Relaxed structures: Ba4As2ClI

One point defect at a time was put into Ba4As2ClI: Cl vacancy; Cl-on-As antisite (site 1 of 2); As interstitial. The perfect cell has 32 atoms. Its lattice was held, and the atoms relaxed.

Ba4As2ClI (P2/m), relaxed in r2SCAN:
{"group": "P2/m", "cell": {"a": 8.319, "b": 4.801, "c": 8.45, "beta": 109.17}, "sites": [["As", "1a", 0, 0, 0], ["As", "1e", 0.5, 0.5, 0], ["Ba", "2m", 0.2678, 0, 0.7881], ["Ba", "2n", 0.2441, 0.5, 0.2163], ["Cl", "1g", 0.5, 0, 0.5], ["I", "1f", 0, 0.5, 0.5]]}

A neutral Cl vacancy in Ba4As2ClI (P2/m), 32-atom cell, spin-polarized, relaxed in r2SCAN:
{"group": "C2/m", "cell": {"a": 16.639, "b": 19.205, "c": 9.719, "beta": 124.79}, "sites": [["As", "2a", 0, 0, 0], ["As", "2b", 0, 0.5, 0], ["As", "4g", 0, 0.2513, 0], ["As", "8j", 0.2499, 0.3748, 0.999], ["Ba", "4i", 0.2367, 0.5, 0.2084], ["Ba", "4i", 0.2392, 0, 0.2116], ["Ba", "8j", 0.0137, 0.3752, 0.7818], ["Ba", "8j", 0.0139, 0.127, 0.787], ["Ba", "8j", 0.241, 0.2506, 0.2133], ["Cl", "2d", 0, 0.5, 0.5], ["Cl", "4h", 0, 0.2529, 0.5], ["I", "8j", 0.2497, 0.3748, 0.5004]]}

A neutral Cl vacancy in Ba4As2ClI (P2/m), 32-atom cell, spin-polarized, relaxed in PBEsol:
{"group": "C2/m", "cell": {"a": 16.383, "b": 18.902, "c": 9.553, "beta": 124.89}, "sites": [["As", "2a", 0, 0, 0], ["As", "2b", 0, 0.5, 0], ["As", "4g", 0, 0.2516, 0], ["As", "8j", 0.2499, 0.3749, 0.9988], ["Ba", "4i", 0.2376, 0.5, 0.2105], ["Ba", "4i", 0.2405, 0, 0.2151], ["Ba", "8j", 0.0129, 0.3753, 0.7789], ["Ba", "8j", 0.0133, 0.1273, 0.785], ["Ba", "8j", 0.2424, 0.2507, 0.2165], ["Cl", "2d", 0, 0.5, 0.5], ["Cl", "4h", 0, 0.2523, 0.5], ["I", "8j", 0.25, 0.3749, 0.5003]]}

A neutral Cl vacancy in Ba4As2ClI (P2/m), 32-atom cell, spin-polarized, relaxed in r2SCAN+rVV10:
{"group": "C2/m", "cell": {"a": 16.547, "b": 19.098, "c": 9.616, "beta": 124.99}, "sites": [["As", "2a", 0, 0, 0], ["As", "2b", 0, 0.5, 0], ["As", "4g", 0, 0.2513, 0], ["As", "8j", 0.2499, 0.3748, 0.999], ["Ba", "4i", 0.2378, 0.5, 0.2109], ["Ba", "4i", 0.2403, 0, 0.214], ["Ba", "8j", 0.0132, 0.3753, 0.7794], ["Ba", "8j", 0.0132, 0.1271, 0.7843], ["Ba", "8j", 0.242, 0.2506, 0.2155], ["Cl", "2d", 0, 0.5, 0.5], ["Cl", "4h", 0, 0.2526, 0.5], ["I", "8j", 0.2495, 0.3748, 0.5003]]}

A neutral Cl-on-As antisite (site 1 of 2) in Ba4As2ClI (P2/m), 32-atom cell, relaxed in r2SCAN:
{"group": "C2/m", "cell": {"a": 16.639, "b": 19.205, "c": 9.719, "beta": 124.79}, "sites": [["As", "2b", 0, 0.5, 0], ["As", "4g", 0, 0.2464, 0], ["As", "8j", 0.2483, 0.1239, 0.0018], ["Ba", "4i", 0.2402, 0.5, 0.2141], ["Ba", "4i", 0.2447, 0.5, 0.7743], ["Ba", "8j", 0.013, 0.3749, 0.7856], ["Ba", "8j", 0.0155, 0.1306, 0.7749], ["Ba", "8j", 0.2403, 0.2505, 0.2143], ["Cl", "2a", 0, 0, 0], ["Cl", "2c", 0, 0, 0.5], ["Cl", "2d", 0, 0.5, 0.5], ["Cl", "4h", 0, 0.2424, 0.5], ["I", "8j", 0.248, 0.1239, 0.4957]]}

A neutral Cl-on-As antisite (site 1 of 2) in Ba4As2ClI (P2/m), 32-atom cell, relaxed in PBEsol:
{"group": "C2/m", "cell": {"a": 16.383, "b": 18.902, "c": 9.553, "beta": 124.89}, "sites": [["As", "2b", 0, 0.5, 0], ["As", "4g", 0, 0.2464, 0], ["As", "8j", 0.2484, 0.1239, 0.0019], ["Ba", "4i", 0.2414, 0.5, 0.217], ["Ba", "4i", 0.2443, 0.5, 0.7718], ["Ba", "8j", 0.0123, 0.3747, 0.7832], ["Ba", "8j", 0.0147, 0.1299, 0.7731], ["Ba", "8j", 0.2417, 0.2506, 0.2173], ["Cl", "2a", 0, 0, 0], ["Cl", "2c", 0, 0, 0.5], ["Cl", "2d", 0, 0.5, 0.5], ["Cl", "4h", 0, 0.2418, 0.5], ["I", "8j", 0.2483, 0.1241, 0.4959]]}

A neutral Cl-on-As antisite (site 1 of 2) in Ba4As2ClI (P2/m), 32-atom cell, relaxed in r2SCAN+rVV10:
{"group": "C2/m", "cell": {"a": 16.547, "b": 19.098, "c": 9.616, "beta": 124.99}, "sites": [["As", "2b", 0, 0.5, 0], ["As", "4g", 0, 0.2464, 0], ["As", "8j", 0.2481, 0.1239, 0.0016], ["Ba", "4i", 0.241, 0.5, 0.2162], ["Ba", "4i", 0.245, 0.5, 0.7727], ["Ba", "8j", 0.0125, 0.3747, 0.7826], ["Ba", "8j", 0.0146, 0.1299, 0.7729], ["Ba", "8j", 0.2415, 0.2505, 0.2167], ["Cl", "2a", 0, 0, 0], ["Cl", "2c", 0, 0, 0.5], ["Cl", "2d", 0, 0.5, 0.5], ["Cl", "4h", 0, 0.244, 0.5], ["I", "8j", 0.2481, 0.124, 0.496]]}

A neutral As interstitial in Ba4As2ClI (P2/m), 32-atom cell, spin-polarized, relaxed in r2SCAN:
33
Lattice="-5.5518 0 -7.9774 8.3194 9.6026 -0.007 8.3194 -9.6026 -0.007" pbc="T T T"
As -1.521 -2.401 -7.903
As 2.838 -9.508 -7.781
As 2.838 4.706 -7.781
Ba -0.125 -4.834 -6.306
Ba 4.138 -2.401 -6.329
Ba -0.125 0.032 -6.306
Ba 8.295 0.083 -6.342
Ba -0.024 4.719 -6.335
Ba 4.244 -7.063 -6.213
Ba 4.244 2.262 -6.213
Ba 4.214 7.202 -5.931
Cl 5.784 -9.007 -4.225
Cl 5.784 4.206 -4.225
Cl 5.448 -4.667 -4.064
I 1.442 -2.401 -4.061
I 9.268 -2.401 -4.116
Cl 5.448 -0.134 -4.064
I 1.361 2.328 -4.027
I 9.68 2.473 -4.034
As 4.52 7.202 -2.51
Ba 10.93 -4.862 -1.827
Ba 10.93 0.061 -1.827
Ba 6.885 -7.25 -1.733
Ba 6.726 -2.401 -1.742
Ba 6.885 2.449 -1.733
Ba 2.795 0.01 -1.642
Ba 11.114 4.792 -1.649
Ba 7.414 7.202 -1.484
As 12.601 -2.401 -0.159
As 12.451 2.343 -0.104
As 4.132 2.458 -0.097
As 8.253 -4.75 -0.041
As 8.253 -0.051 -0.041

A neutral As interstitial in Ba4As2ClI (P2/m), 32-atom cell, spin-polarized, relaxed in PBEsol:
33
Lattice="-5.4687 0 -7.8325 8.1917 9.4509 -0.0047 8.1917 -9.4509 -0.0047" pbc="T T T"
As -1.513 -2.363 -7.77
As 2.789 -9.348 -7.629
As 2.789 4.623 -7.629
Ba -0.134 -4.751 -6.172
Ba 4.103 -2.363 -6.194
Ba -0.134 0.026 -6.172
Ba 8.157 0.075 -6.196
Ba -0.035 4.65 -6.191
Ba 4.178 -6.943 -6.073
Ba 4.178 2.218 -6.073
Ba 4.138 7.088 -5.806
Cl 5.69 -8.872 -4.14
Cl 5.69 4.146 -4.14
Cl 5.367 -4.593 -3.975
I 1.432 -2.363 -4.008
I 9.155 -2.363 -4.027
Cl 5.367 -0.132 -3.975
I 1.332 2.292 -3.957
I 9.524 2.434 -3.962
As 4.455 7.088 -2.503
Ba 10.768 -4.778 -1.812
Ba 10.768 0.052 -1.812
Ba 6.776 -7.137 -1.713
Ba 6.613 -2.363 -1.738
Ba 6.776 2.412 -1.713
Ba 2.749 0.013 -1.637
Ba 10.94 4.712 -1.642
Ba 7.309 7.088 -1.471
As 12.42 -2.363 -0.149
As 12.253 2.308 -0.093
As 4.062 2.418 -0.089
As 8.128 -4.666 -0.04
As 8.128 -0.06 -0.04

A neutral As interstitial in Ba4As2ClI (P2/m), 32-atom cell, spin-polarized, relaxed in r2SCAN+rVV10:
33
Lattice="-5.5208 0 -7.8733 8.2735 9.549 -0.0073 8.2735 -9.549 -0.0073" pbc="T T T"
As -1.521 -2.387 -7.811
As 2.818 -9.447 -7.675
As 2.818 4.673 -7.675
Ba -0.132 -4.798 -6.212
Ba 4.141 -2.387 -6.237
Ba -0.132 0.024 -6.212
Ba 8.239 0.083 -6.241
Ba -0.035 4.691 -6.233
Ba 4.219 -7.02 -6.115
Ba 4.219 2.245 -6.115
Ba 4.189 7.162 -5.839
Cl 5.728 -8.988 -4.154
Cl 5.728 4.213 -4.154
I 9.232 -2.387 -4.056
Cl 5.441 -4.659 -3.994
I 1.447 -2.387 -4.026
Cl 5.441 -0.116 -3.994
I 1.343 2.307 -3.981
I 9.617 2.467 -3.988
As 4.507 7.162 -2.494
Ba 10.879 -4.836 -1.829
Ba 10.879 0.062 -1.829
Ba 6.843 -7.2 -1.727
Ba 6.686 -2.387 -1.735
Ba 6.843 2.425 -1.727
Ba 11.05 4.763 -1.651
Ba 2.776 0.011 -1.644
Ba 7.387 7.162 -1.478
As 12.539 -2.387 -0.151
As 12.377 2.333 -0.104
As 4.104 2.441 -0.096
As 8.213 -4.719 -0.039
As 8.213 -0.056 -0.039
